Pt4AlGa3Ge4 (P-43m)

Pt4AlGa3Ge4 was modelled from PtAlSn (F-43m) by replacing Sn by Ge, then replacing 75% of the Al by Ga in an ordered pattern.

Structure relaxed by r2SCAN in a DFT program. Relaxed separately: the hybrid HSE06, PBEsol and the machine-learned potential PET-MAD-S 1.6.

Computing times, on virtual CPUs of a shared AMD EPYC server
Method | k-points | One run
r2SCAN | 6×6×6 | 64 s on 1 CPU
PBEsol | 6×6×6 | 43 s on 1 CPU
r2SCAN+SOC | 6×6×6 | 70 s on 2 CPUs
HSE06 | 6×6×6 | 83 s on 8 CPUs
PET-MAD-S 1.6 | n/a | under 1 s on 1 CPU
One run is the wall time to compute the 12-atom cell from scratch, at fixed geometry with those k-points, plus any analysis of its bands, orbitals and charges, which differs between methods.

HSE06 tends to make a metal's bands too wide and its moments too large, so a GGA is often nearer to measurement. The density of states is a broadened average over interpolated bands, and can be 20% or more from the value at the Fermi level itself.

Formation energy (eV/atom): r2SCAN gives −0.538, HSE06 gives −0.618, PBEsol gives −0.541, PET-MAD-S 1.6 gives −0.530
Volume per atom (Å³): r2SCAN gives 17.62, HSE06 gives 17.60, PBEsol gives 17.52, PET-MAD-S 1.6 gives 17.51
Bulk modulus (GPa): HSE06 gives 133, PBEsol gives 132, PET-MAD-S 1.6 gives 114
Density of states within 0.4 eV of E_F (states/eV per atom): r2SCAN gives 0.29, HSE06 gives 0.26, PBEsol gives 0.31

It has no band gap in r2SCAN. It has none in HSE06 either.

At 0 K, r2SCAN finds no imaginary vibration at the zone centre.

{"space_group": "P-43m (No. 215)", "abc_angstrom": [5.957, 5.957, 5.957], "angles": [90, 90, 90], "sites": [["Ga", "3c", 0, 0.5, 0.5], ["Al", "1a", 0, 0, 0], ["Ge", "3d", 0, 0, 0.5], ["Ge", "1b", 0.5, 0.5, 0.5], ["Pt", "4e", 0.2466, 0.2466, 0.2466]]}